Relaxed structures: TiSi

Films of TiSi with (010) faces were cut to different thicknesses. Each has the bulk's composition, and bare surfaces. The in-plane lattice was held at the bulk's, and all atoms relaxed.

The (010) surface of TiSi (Cmmm), 6.2 Å film, relaxed in PBEsol (GPAW):
6
Lattice="3.6256 0 0 0 3.7944 0 0 0 17.1077" pbc="T T F"
Ti 1.813 0 6.49
Si 0 1.897 6.577
Ti 0 0 8.554
Si 1.813 1.897 8.554
Si 0 1.897 10.531
Ti 1.813 0 10.618

The (010) surface of TiSi (Cmmm), 6.2 Å film, relaxed in LDA (CP2K):
6
Lattice="3.5713 0 0 0 3.7685 0 0 0 17.1077" pbc="T T F"
Ti 1.786 0 6.505
Si 0 1.884 6.579
Ti 0 0 8.554
Si 1.786 1.884 8.554
Si 0 1.884 10.529
Ti 1.786 0 10.603

The (010) surface of TiSi (Cmmm), 8.2 Å film, relaxed in r2SCAN (VASP):
8
Lattice="3.6506 0 0 0 3.8084 0 0 0 19.1615" pbc="T T F"
Ti 1.825 0 6.486
Si 0 1.904 6.597
Ti 0 0 8.542
Si 1.825 1.904 8.511
Ti 1.825 0 10.62
Si 0 1.904 10.651
Si 1.825 1.904 12.564
Ti 0 0 12.675

The (010) surface of TiSi (Cmmm), 8.2 Å film, relaxed in LDA (CP2K):
8
Lattice="3.5713 0 0 0 3.7685 0 0 0 19.1615" pbc="T T F"
Ti 1.786 0 6.521
Si 0 1.884 6.619
Si 1.786 1.884 8.537
Ti 0 0 8.551
Ti 1.786 0 10.61
Si 0 1.884 10.625
Si 1.786 1.884 12.543
Ti 0 0 12.64

The (010) surface of TiSi (Cmmm), 10.3 Å film, relaxed in LDA (CP2K):
10
Lattice="3.5713 0 0 0 3.7685 0 0 0 21.2153" pbc="T T F"
Ti 1.786 0 6.46
Si 0 1.884 6.566
Ti 0 0 8.512
Si 1.786 1.884 8.525
Ti 1.786 0 10.608
Si 0 1.884 10.608
Ti 0 0 12.703
Si 1.786 1.884 12.691
Si 0 1.884 14.649
Ti 1.786 0 14.755

The (010) surface of TiSi (Cmmm), 12.3 Å film, relaxed in r2SCAN (VASP):
12
Lattice="3.6506 0 0 0 3.8084 0 0 0 23.2692" pbc="T T F"
Ti 1.825 0 6.371
Si 0 1.904 6.498
Si 1.825 1.904 8.433
Ti 0 0 8.456
Ti 1.825 0 10.562
Si 0 1.904 10.636
Si 1.825 1.904 12.633
Ti 0 0 12.707
Ti 1.825 0 14.813
Si 0 1.904 14.836
Si 1.825 1.904 16.771
Ti 0 0 16.898

The (010) surface of TiSi (Cmmm), 12.3 Å film, relaxed in LDA (CP2K):
12
Lattice="3.5713 0 0 0 3.7685 0 0 0 23.2692" pbc="T T F"
Ti 1.786 0 6.444
Si 0 1.884 6.554
Ti 0 0 8.5
Si 1.786 1.884 8.494
Ti 1.786 0 10.573
Si 0 1.884 10.643
Si 1.786 1.884 12.626
Ti 0 0 12.697
Ti 1.786 0 14.77
Si 0 1.884 14.775
Si 1.786 1.884 16.715
Ti 0 0 16.825
